Trigonal LaBCrO5 from first principles

The starting structure is that of LaBGeO5 (P31), with Ge replaced by Cr.

Method
VASP relaxed the atoms and the lattice in PBE+U, with PBE PAW potentials (B, O, Cr_pv, La), a 520 eV cutoff, Gaussian smearing of 0.05 eV, U = 3.7 eV on Cr d and 4×4×3 k-points along the computed cell's own vectors. r2SCAN was run once at that geometry, with no U, from the same starting spins. Its potential for Cr has the 3p shell in the core. The spins are collinear and spin–orbit coupling is left out, so no moment has an orbital part. An atom's moment is the part within a sphere round it, so the atoms' moments needn't add up to the cell's. In a test, such moments on V to Ni lay typically 0.2 to 0.4 μB from measured ordered moments. In a test, a search of spin orders like the one below ended with antiparallel spins for three in four known antiferromagnets, and with parallel ones for seven in eight ferromagnets.

Computing times, on virtual CPUs of a shared server
Method | k-points | Work | Runs | Total CPU time
PBE+U (VASP) | 4×4×3 | 1 cell of 24 atoms, relaxed | 3 | 86 min
r2SCAN (VASP) | 4×4×3 | 1 cell of 24 atoms, fixed geometry | 1 | 44 min
A total includes any relaxation, mostly from another method's geometry, and further runs for band edges, spin states, other properties or references, whose cells and meshes can differ.

The PBE+U formation energy is against the pure elements, each relaxed by the same method but with no U on Cr. It includes the fitted corrections of Wang et al. (2021) that the Materials Project uses: −0.687 eV for each O and −1.999 eV for each Cr. In a test on known compounds, such values lay typically 0.05 eV per atom from measured enthalpies, and over 0.18 in one case of ten. It doesn't show whether the crystal is stable against other compounds.

Structure
The crystal is trigonal, P31 (No. 144), with a = 7.117 Å, c = 6.869 Å. These and the sites are of the conventional cell, and the computed one has 24 atoms.

Element | Site | Position | Spin moment in PBE+U (μB) | Spin moment in r2SCAN (μB)
B | 3a | 0.1150, 0.0188, 0.9707 | 0.01 | 0.02
O | 3a | 0.1626, 0.5465, 0.6548 | −0.03 | −0.01
O | 3a | 0.0679, 0.0457, 0.7677 | 0.00 | 0.00
O | 3a | 0.3454, 0.1973, 0.0101 | −0.01 | 0.01
O | 3a | 0.1797, 0.3171, 0.3330 | −0.02 | 0.00
O | 3a | 0.8614, 0.3867, 0.0125 | −0.03 | 0.00
Cr | 3a | 0.4149, 0.4279, 0.1723 | 2.01 | 1.89
La | 3a | 0.5877, 0.0043, 0.0063 | 0.02 | 0.02

Results
Net spin moment of the 24-atom cell: PBE+U gives 6.00 μB, r2SCAN gives 6.00 μB
Formation energy: PBE+U gives −2.909 eV/atom
Volume: PBE+U gives 12.56 Å³ per atom

In PBE+U the state given has parallel spins, and a gap at the computed k-points. Its spins started with sizes of 4 μB on Cr. The crystal was first relaxed from a start with parallel spins, and one other pattern of signs was then tried at that geometry. The first state is the one given. The other had antiparallel spins that don't cancel, with a net moment of 2.00 μB for this cell, and lay 3 meV per atom of Cr above it. So small a difference leaves the true order open. The relaxation kept the symmetry of the atoms and their starting spins. Any distortions of under 0.02 Å were then averaged out.